VMnFeSn (F-43m)

This crystal was built from VMnFeAl (F-43m) by replacing Al by Sn.

How was it computed?
The geometry is from PBEsol (our DFT code, 420 eV cutoff) under symmetry constraints. Values from the machine-learned potential MACE-MPA-0, MS-PBEl (VASP) and r2SCAN (GPAW) follow a separate relaxation.

Computing times, on virtual CPUs of a shared AMD EPYC server
Method | k-points | One run
PBEsol (our DFT code) | 11×11×11 | 21 s on 1 CPU
MS-PBEl (VASP) | 11×11×11 | not given
r2SCAN (GPAW) | 11×11×11 | not given
HSE06 (VASP) | 10×10×10 | not given
RPA@PBEsol (VASP) | n/a | not given
MACE-MPA-0 | n/a | under 1 s on 1 CPU
PBEsol+DMFT (w2dynamics) | 18×18×18 | not given
One run is the wall time to compute the 4-atom cell from scratch, at fixed geometry with those k-points, plus any analysis of its bands, orbitals and charges, which differs between methods. HSE06 (VASP) takes its exact exchange from every second k-point along each axis. The RPA's time for a cell covers about twenty starts of its program, on the primitive cell and several k-meshes, which count as one run. DMFT's k-points and times are for primitive cells, which can have fewer atoms, and one run covers its bands and all the iterations of its loop.

The properties listed below are for a state with no moment on Fe or Mn. The formation energy's elemental references include antiferromagnetic fcc Mn. MS-PBEl is a meta-GGA “made simple”, meant for molecules on metals. MS-PBEl typically makes a semiconductor's gap 0.7 eV too narrow. The density of states is a broadened average over interpolated bands, and can be 20% or more from the value at the Fermi level itself. A review of the runs doubts the formation energy from HSE06 (VASP), as the reference from which the result counts may be unsound. A review of the runs doubts the formation energy from r2SCAN (GPAW) and HSE06 (VASP), as a missing or small moment may come from starting with too little spin, or none.

Where are the atoms?
The crystal is cubic, F-43m (No. 216), with a = 5.903 Å. Its sites are Sn 4b (0, 0, 1/2); V 4a (0, 0, 0); Mn 4c (1/4, 1/4, 1/4); Fe 4d (1/4, 1/4, 3/4).

What is known of its stability?
At 0 K, PBEsol finds no imaginary vibration at the zone centre. The RPA's numerical error is about 5 meV per atom in a crystal with a clear gap and 15 in one without (40 in a magnetic metal), or at times three times that, so it doesn't resolve smaller differences. Its formation energies count from magnetic elements whose own energies can be 0.1 to 0.2 eV per atom off. In RPA@PBEsol (VASP), at the PBEsol geometry and so with some strain energy, this crystal's formation energy from the elements is −0.079 eV/atom.

What does the calculation predict?
Property | PBEsol | MACE-MPA-0 | MS-PBEl | r2SCAN
Band gap (eV) | 0.00 | n/a | 0.18 | 0.00
Formation energy (eV/atom) | −0.089 | −0.018 | −0.097 | 0.146
Volume per atom (Å³) | 12.86 | 13.60 | 13.05 | 13.17
Bulk modulus (GPa) | 225 | 150 | n/a | n/a
Density of states at E_F (states/eV per atom) | 0.26 | n/a | n/a | 0.08
Shear modulus (GPa) | 103 | 56 | n/a | n/a
Debye temperature from elasticity (K) | 479 | 359 | n/a | n/a
Highest phonon at Γ (cm⁻¹) | 289 | 237 | n/a | n/a

It has no band gap in PBEsol, and the states at the Fermi level are mainly Fe d, Mn d and V d. The hybrid HSE06 in our DFT code has no result, as its electronic state failed the program's own checks. Dynamical mean-field theory (PBEsol+DMFT in w2dynamics; U = 6.6 eV and J = 0.82 eV on Fe d; U = 6 eV and J = 0.76 eV on Mn d; U = 4.9 eV and J = 0.64 eV on V d) describes the paramagnet at 600 K. Such results depend on U and J. The paramagnet is a Fermi liquid. It has a mass enhancement of 1.4 and no large unscreened d moment.